Crystal record: Pd3Au2In2Sn (R3m)

The starting structure is that of Pd2AuIn (Fm-3m), with 1/4 of the Pd replaced by Sn in one ordered arrangement.

We optimised the atoms and lattice with plane-wave PBEsol in our DFT code, keeping the symmetry. We then ran the hybrid HSE06 (our DFT code) on the result. For comparison we relaxed it with the machine-learned potential PET-OMAD-S.

Computing times, on virtual CPUs of a shared AMD EPYC server
Method | k-points | One run
PBEsol (our DFT code) | 9×9×9 | 80 s on 2 CPUs
r2SCAN (VASP) | 9×9×9 | not given
HSE06 (our DFT code) | 9×9×9 | 2.3 min on 16 CPUs
PET-OMAD-S | n/a | under 1 s on 1 CPU
One run is the wall time to compute the 8-atom cell from scratch, at fixed geometry with those k-points, plus any analysis of its bands, orbitals and charges, which differs between methods.

PBEsol: This metal's shear constants change too much with the k-mesh or smearing to give. HSE06 tends to make a metal's bands too wide and its moments too large, so a GGA is often nearer to measurement. The density of states is a broadened average over interpolated bands, and can be 20% or more from the value at the Fermi level itself.

data_Pd3Au2In2Sn
_symmetry_space_group_name_H-M 'R3m'
_symmetry_Int_Tables_number 160
_cell_length_a 4.42
_cell_length_b 4.42
_cell_length_c 26.488
_cell_angle_alpha 90
_cell_angle_beta 90
_cell_angle_gamma 120
loop_
_atom_site_label
_atom_site_fract_x
_atom_site_fract_y
_atom_site_fract_z
Pd1 0 0 0.1382
Pd2 0 0 0.8617
Pd3 0 0 0.6531
In1 0 0 0.9612
In2 0 0 0.5047
Sn1 0 0 0.3759
Au1 0 0 0.757
Au2 0 0 0.2482

Property | Method and value
Formation energy (eV/atom) | PBEsol gives −0.287, PET-OMAD-S gives −0.284
Volume per atom (Å³) | PBEsol gives 18.67, PET-OMAD-S gives 18.66
Bulk modulus (GPa) | PBEsol gives 104
Density of states at E_F (states/eV per atom) | PBEsol gives 0.36, HSE06 gives 0.29
Highest phonon at Γ (cm⁻¹) | PBEsol gives 206, PET-OMAD-S gives 208

It has no band gap in PBEsol. It has none in HSE06 either.

At 0 K, PET-OMAD-S finds almost no stiffness against one strain.